Relaxed structures: AlVO4

In AlVO4, one O atom in 16 was replaced by P, S or Se. All runs used one cell of 24 atoms, in which the atoms and the lattice relaxed.

AlVO4 (F-43m), relaxed in PBEsol:
{"group": "F-43m", "cell": {"a": 7.964}, "sites": [["Al", "4a", 0, 0, 0], ["O", "16e", 0.1269, 0.1269, 0.1269], ["V", "4c", 0.25, 0.25, 0.25]]}

P substituting for O in AlVO4 (F-43m), 1 in 16, spin-polarized, relaxed in PBEsol:
24
Lattice="0.0246 0.0446 -7.8893 7.8255 -0.0631 -0.024 0.063 -7.7633 0.0451" pbc="T T T"
V 6.098 -4.141 -7.664
O 3.217 -0.922 -7.442
O 4.955 -3.17 -6.858
O 1.174 -6.976 -6.797
O 7.19 -4.821 -6.545
Al 3.883 -1.953 -6.192
Al 0.279 -5.988 -5.661
O 2.539 -2.748 -5.38
O 4.764 -0.983 -5.032
O 7.009 -7.054 -4.758
O 1.415 -5.193 -4.572
V 1.88 -3.629 -4.091
V 5.692 -0.059 -3.951
O 0.64 -2.83 -3.259
O 4.772 -6.648 -3.161
O 6.357 -1.069 -2.755
P 3.576 -3.498 -2.556
Al 7.595 -2.052 -2.006
Al 4.057 -5.701 -1.868
O 2.703 -6.572 -1.164
O 0.898 -0.972 -1.117
O 6.916 -3.23 -0.902
O 5.27 -5.443 -0.593
V 2.017 -7.764 -0.162

P substituting for O in AlVO4 (F-43m), 1 in 16, spin-polarized, relaxed in r2SCAN:
24
Lattice="0.0314 0.0416 -7.8079 7.7822 -0.0412 -0.0305 0.0413 -7.711 0.0419" pbc="T T T"
V 6.087 -4.133 -7.587
O 3.256 -0.94 -7.435
O 4.945 -3.18 -6.762
O 1.199 -6.988 -6.695
O 7.185 -4.816 -6.48
Al 3.88 -1.94 -6.146
Al 0.312 -5.988 -5.574
O 2.52 -2.703 -5.339
O 4.75 -0.952 -5.003
O 7.004 -7.018 -4.667
O 1.432 -5.16 -4.505
V 1.831 -3.568 -4.054
V 5.648 -0.02 -3.903
O 0.527 -2.782 -3.31
O 4.699 -6.518 -3.194
O 6.236 -1.011 -2.655
P 3.466 -3.398 -2.442
Al 7.515 -2.007 -2.005
Al 4.008 -5.622 -1.86
O 2.658 -6.498 -1.171
O 0.895 -0.968 -1.143
O 6.888 -3.205 -0.9
O 5.248 -5.422 -0.61
V 1.964 -0.015 -0.231

S substituting for O in AlVO4 (F-43m), 1 in 16, relaxed in PBEsol:
24
Lattice="-0.0469 -0.0208 -7.8622 7.741 -0.0477 0.0477 0.0469 -7.8622 -0.0208" pbc="T T T"
V 5.731 -4.055 -7.6
O 2.908 -0.675 -7.188
O 0.781 -6.838 -6.95
O 4.609 -2.977 -6.912
O 6.729 -4.713 -6.392
Al 3.634 -1.806 -6.058
Al 7.724 -5.951 -5.653
O 2.325 -2.648 -5.216
O 4.609 -0.952 -4.886
O 6.738 -7.004 -4.665
O 1.195 -5.137 -4.687
V 2.055 -3.827 -4.037
V 5.731 -0.264 -3.809
S 4.072 -4.402 -3.462
O 6.729 -1.471 -3.151
O 1.195 -3.177 -2.727
O 4.957 -7.34 -2.565
Al 4.068 -5.992 -1.871
Al 7.724 -2.21 -1.913
O 2.522 -6.579 -1.285
O 0.781 -0.913 -1.026
O 6.738 -3.199 -0.86
O 4.957 -5.299 -0.524
V 1.794 -7.673 -0.191

S substituting for O in AlVO4 (F-43m), 1 in 16, relaxed in r2SCAN:
24
Lattice="-0.0353 -0.0291 -7.7935 7.6891 -0.0361 0.0361 0.0353 -7.7935 -0.0291" pbc="T T T"
V 5.698 -4.016 -7.517
O 2.847 -0.648 -7.155
O 0.726 -6.722 -6.945
O 4.545 -2.931 -6.899
O 6.678 -4.602 -6.258
Al 3.577 -1.772 -6.031
Al 7.673 -5.876 -5.596
O 2.294 -2.627 -5.176
O 4.545 -0.905 -4.873
O 6.706 -6.948 -4.62
O 1.232 -5.135 -4.626
V 2.081 -3.813 -3.99
V 5.698 -0.287 -3.787
S 4.122 -4.361 -3.442
O 6.678 -1.545 -3.202
O 1.232 -3.177 -2.668
O 4.949 -7.326 -2.506
Al 7.673 -2.207 -1.927
Al 4.078 -5.954 -1.849
O 2.493 -6.476 -1.328
O 0.726 -0.858 -1.081
O 6.706 -3.183 -0.855
O 4.949 -5.297 -0.478
V 1.729 -7.558 -0.246

S substituting for O in AlVO4 (F-43m), 1 in 16, relaxed in HSE06:
24
Lattice="-0.0497 -0.0089 -7.8407 7.7274 -0.0505 0.0505 0.0497 -7.8407 -0.0089" pbc="T T T"
V 5.726 -4.027 -7.569
O 2.886 -0.678 -7.152
O 0.79 -6.807 -6.928
O 4.606 -2.963 -6.884
O 6.706 -4.704 -6.373
Al 3.628 -1.799 -6.031
Al 7.703 -5.935 -5.637
O 2.323 -2.64 -5.191
O 4.606 -0.946 -4.867
O 6.736 -7.004 -4.655
O 1.172 -5.1 -4.675
V 2.026 -3.807 -4.024
V 5.726 -0.261 -3.803
S 4.034 -4.389 -3.441
O 6.706 -1.457 -3.127
O 1.172 -3.156 -2.73
O 4.968 -7.303 -2.563
Al 4.071 -5.978 -1.852
Al 7.703 -2.193 -1.895
O 2.549 -6.583 -1.247
O 0.79 -0.902 -1.023
O 6.736 -3.175 -0.826
O 4.968 -5.267 -0.527
V 1.801 -7.661 -0.17

Se substituting for O in AlVO4 (F-43m), 1 in 16, relaxed in PBEsol:
24
Lattice="-0.0626 0.0636 -7.7825 7.8006 0.018 0.0637 -0.0181 -7.8024 0.0647" pbc="T T T"
V 1.885 -7.551 -7.686
V 5.583 -3.848 -7.687
O 3.164 -0.373 -6.798
O 0.811 -6.669 -6.71
O 6.212 -5.107 -6.735
O 4.706 -2.773 -6.709
Al 7.465 -5.744 -5.685
Al 3.8 -1.626 -5.747
O 0.456 -4.378 -5.001
O 2.417 -2.417 -4.999
O 6.808 -6.811 -4.458
O 4.868 -0.968 -4.521
Se 3.4 -5.364 -4.234
V 1.773 -3.736 -4.148
V 6.01 -0.151 -3.563
O 7.114 -1.253 -2.88
O 1.311 -3.275 -2.585
O 5.179 -7.14 -2.241
Al 3.94 -5.907 -1.987
Al 0.211 -2.176 -1.736
O 2.599 -6.585 -1.092
O 4.61 -4.566 -1.086
O 6.918 -3.084 -0.67
O 1.137 -1.089 -0.725
